Relaxed structures: Ca2PdNiZn

Hydrostatic pressure was applied to Ca2PdNiZn. The atoms and the lattice relaxed at each pressure.

Ca2PdNiZn (Imm2), relaxed in optB86b-vdW (VASP):
{"group": "Imm2", "cell": {"a": 4.189, "b": 8.636, "c": 5.505}, "sites": [["Ca", "4d", 0, 0.3003, 0.9991], ["Ni", "2a", 0, 0, 0.7471], ["Pd", "2a", 0, 0, 0.2675], ["Zn", "2b", 0, 0.5, 0.4834]]}

Ca2PdNiZn (Imm2), relaxed in r2SCAN-L (VASP):
{"group": "Imm2", "cell": {"a": 4.2, "b": 8.72, "c": 5.537}, "sites": [["Ca", "4d", 0, 0.3012, 0.9997], ["Ni", "2a", 0, 0, 0.7495], ["Pd", "2a", 0, 0, 0.2656], ["Zn", "2b", 0, 0.5, 0.4816]]}

Ca2PdNiZn (Imm2), relaxed in HSE12 (our DFT code):
{"group": "Imm2", "cell": {"a": 4.168, "b": 8.759, "c": 5.651}, "sites": [["Ca", "4d", 0, 0.3014, 0.9999], ["Ni", "2a", 0, 0, 0.7504], ["Pd", "2a", 0, 0, 0.2621], ["Zn", "2b", 0, 0.5, 0.4839]]}

Ca2PdNiZn (Imm2), relaxed in vdW-DF-cx (SIESTA):
{"group": "Imm2", "cell": {"a": 4.16, "b": 8.566, "c": 5.485}, "sites": [["Ca", "4d", 0, 0.2992, 0.9979], ["Ni", "2a", 0, 0, 0.7469], ["Pd", "2a", 0, 0, 0.2706], ["Zn", "2b", 0, 0.5, 0.483]]}

Ca2PdNiZn (Imm2), at 5 GPa, relaxed in r2SCAN (our DFT code):
{"group": "Imm2", "cell": {"a": 4.117, "b": 8.469, "c": 5.394}, "sites": [["Ca", "4d", 0, 0.3001, 0.9984], ["Ni", "2a", 0, 0, 0.7502], ["Pd", "2a", 0, 0, 0.2668], ["Zn", "2b", 0, 0.5, 0.4824]]}

Ca2PdNiZn (Imm2), at 5 GPa, relaxed in PBEsol (our DFT code):
{"group": "Imm2", "cell": {"a": 4.097, "b": 8.394, "c": 5.34}, "sites": [["Ca", "4d", 0, 0.2997, 0.9987], ["Ni", "2a", 0, 0, 0.7481], ["Pd", "2a", 0, 0, 0.2673], ["Zn", "2b", 0, 0.5, 0.4835]]}

Ca2PdNiZn (Imm2), at 5 GPa, relaxed in r2SCAN+rVV10 (our DFT code):
{"group": "Imm2", "cell": {"a": 4.101, "b": 8.426, "c": 5.377}, "sites": [["Ca", "4d", 0, 0.2998, 0.9984], ["Ni", "2a", 0, 0, 0.7498], ["Pd", "2a", 0, 0, 0.2671], ["Zn", "2b", 0, 0.5, 0.4825]]}

Ca2PdNiZn (Imm2), at 5 GPa, relaxed in r2SCAN-L (VASP):
{"group": "Imm2", "cell": {"a": 4.127, "b": 8.44, "c": 5.433}, "sites": [["Ca", "4d", 0, 0.2997, 0.9993], ["Ni", "2a", 0, 0, 0.7481], ["Pd", "2a", 0, 0, 0.268], ["Zn", "2b", 0, 0.5, 0.4814]]}

Ca2PdNiZn (Imm2), at 5 GPa, relaxed in HSE12 (our DFT code):
{"group": "Imm2", "cell": {"a": 4.109, "b": 8.47, "c": 5.515}, "sites": [["Ca", "4d", 0, 0.2997, 0.9993], ["Ni", "2a", 0, 0, 0.7486], ["Pd", "2a", 0, 0, 0.2652], ["Zn", "2b", 0, 0.5, 0.4836]]}

Ca2PdNiZn (Imm2), at 5 GPa, relaxed in vdW-DF-cx (SIESTA):
{"group": "Imm2", "cell": {"a": 4.104, "b": 8.317, "c": 5.378}, "sites": [["Ca", "4d", 0, 0.2981, 0.9976], ["Ni", "2a", 0, 0, 0.7462], ["Pd", "2a", 0, 0, 0.2718], ["Zn", "2b", 0, 0.5, 0.483]]}

Ca2PdNiZn (Imm2), at 10 GPa, relaxed in r2SCAN (our DFT code):
{"group": "Imm2", "cell": {"a": 4.066, "b": 8.257, "c": 5.319}, "sites": [["Ca", "4d", 0, 0.2992, 0.9982], ["Ni", "2a", 0, 0, 0.7494], ["Pd", "2a", 0, 0, 0.2682], ["Zn", "2b", 0, 0.5, 0.4823]]}

Ca2PdNiZn (Imm2), at 10 GPa, relaxed in PBEsol (our DFT code):
{"group": "Imm2", "cell": {"a": 4.048, "b": 8.184, "c": 5.269}, "sites": [["Ca", "4d", 0, 0.299, 0.9984], ["Ni", "2a", 0, 0, 0.7476], ["Pd", "2a", 0, 0, 0.2685], ["Zn", "2b", 0, 0.5, 0.4834]]}

Ca2PdNiZn (Imm2), at 10 GPa, relaxed in r2SCAN+rVV10 (our DFT code):
{"group": "Imm2", "cell": {"a": 4.051, "b": 8.221, "c": 5.303}, "sites": [["Ca", "4d", 0, 0.299, 0.9981], ["Ni", "2a", 0, 0, 0.7491], ["Pd", "2a", 0, 0, 0.2685], ["Zn", "2b", 0, 0.5, 0.4824]]}

Ca2PdNiZn (Imm2), at 10 GPa, relaxed in r2SCAN-L (VASP):
{"group": "Imm2", "cell": {"a": 4.074, "b": 8.231, "c": 5.354}, "sites": [["Ca", "4d", 0, 0.2989, 0.9991], ["Ni", "2a", 0, 0, 0.7471], ["Pd", "2a", 0, 0, 0.2692], ["Zn", "2b", 0, 0.5, 0.4818]]}

Ca2PdNiZn (Imm2), at 10 GPa, relaxed in HSE12 (our DFT code):
{"group": "Imm2", "cell": {"a": 4.06, "b": 8.259, "c": 5.416}, "sites": [["Ca", "4d", 0, 0.299, 0.9989], ["Ni", "2a", 0, 0, 0.748], ["Pd", "2a", 0, 0, 0.267], ["Zn", "2b", 0, 0.5, 0.4834]]}

Ca2PdNiZn (Imm2), at 10 GPa, relaxed in vdW-DF-cx (SIESTA):
{"group": "Imm2", "cell": {"a": 4.051, "b": 8.133, "c": 5.303}, "sites": [["Ca", "4d", 0, 0.2977, 0.9974], ["Ni", "2a", 0, 0, 0.7458], ["Pd", "2a", 0, 0, 0.2722], ["Zn", "2b", 0, 0.5, 0.4833]]}

Ca2PdNiZn (Imm2), at 20 GPa, relaxed in r2SCAN (our DFT code):
{"group": "Imm2", "cell": {"a": 3.988, "b": 7.935, "c": 5.207}, "sites": [["Ca", "4d", 0, 0.2986, 0.9977], ["Ni", "2a", 0, 0, 0.7488], ["Pd", "2a", 0, 0, 0.2698], ["Zn", "2b", 0, 0.5, 0.4822]]}

Ca2PdNiZn (Imm2), at 20 GPa, relaxed in PBEsol (our DFT code):
{"group": "Imm2", "cell": {"a": 3.973, "b": 7.862, "c": 5.163}, "sites": [["Ca", "4d", 0, 0.2985, 0.998], ["Ni", "2a", 0, 0, 0.7473], ["Pd", "2a", 0, 0, 0.2699], ["Zn", "2b", 0, 0.5, 0.4831]]}

Ca2PdNiZn (Imm2), at 20 GPa, relaxed in optB86b-vdW (VASP):
{"group": "Imm2", "cell": {"a": 3.993, "b": 7.857, "c": 5.212}, "sites": [["Ca", "4d", 0, 0.2984, 0.9982], ["Ni", "2a", 0, 0, 0.746], ["Pd", "2a", 0, 0, 0.2711], ["Zn", "2b", 0, 0.5, 0.4829]]}

Ca2PdNiZn (Imm2), at 20 GPa, relaxed in r2SCAN+rVV10 (our DFT code):
{"group": "Imm2", "cell": {"a": 3.977, "b": 7.905, "c": 5.193}, "sites": [["Ca", "4d", 0, 0.2984, 0.9977], ["Ni", "2a", 0, 0, 0.7486], ["Pd", "2a", 0, 0, 0.27], ["Zn", "2b", 0, 0.5, 0.4823]]}

Ca2PdNiZn (Imm2), at 20 GPa, relaxed in r2SCAN-L (VASP):
{"group": "Imm2", "cell": {"a": 3.997, "b": 7.915, "c": 5.234}, "sites": [["Ca", "4d", 0, 0.2985, 0.9985], ["Ni", "2a", 0, 0, 0.747], ["Pd", "2a", 0, 0, 0.2706], ["Zn", "2b", 0, 0.5, 0.4815]]}

Ca2PdNiZn (Imm2), at 20 GPa, relaxed in HSE06 (our DFT code):
{"group": "Imm2", "cell": {"a": 3.992, "b": 7.942, "c": 5.264}, "sites": [["Ca", "4d", 0, 0.2983, 0.9982], ["Ni", "2a", 0, 0, 0.7474], ["Pd", "2a", 0, 0, 0.2693], ["Zn", "2b", 0, 0.5, 0.4832]]}

Ca2PdNiZn (Imm2), at 20 GPa, relaxed in HSE12 (our DFT code):
{"group": "Imm2", "cell": {"a": 3.987, "b": 7.933, "c": 5.278}, "sites": [["Ca", "4d", 0, 0.2983, 0.9982], ["Ni", "2a", 0, 0, 0.7476], ["Pd", "2a", 0, 0, 0.269], ["Zn", "2b", 0, 0.5, 0.4831]]}

Ca2PdNiZn (Imm2), at 20 GPa, relaxed in vdW-DF-cx (SIESTA):
{"group": "Imm2", "cell": {"a": 3.974, "b": 7.838, "c": 5.192}, "sites": [["Ca", "4d", 0, 0.2976, 0.9975], ["Ni", "2a", 0, 0, 0.7456], ["Pd", "2a", 0, 0, 0.2725], ["Zn", "2b", 0, 0.5, 0.4831]]}
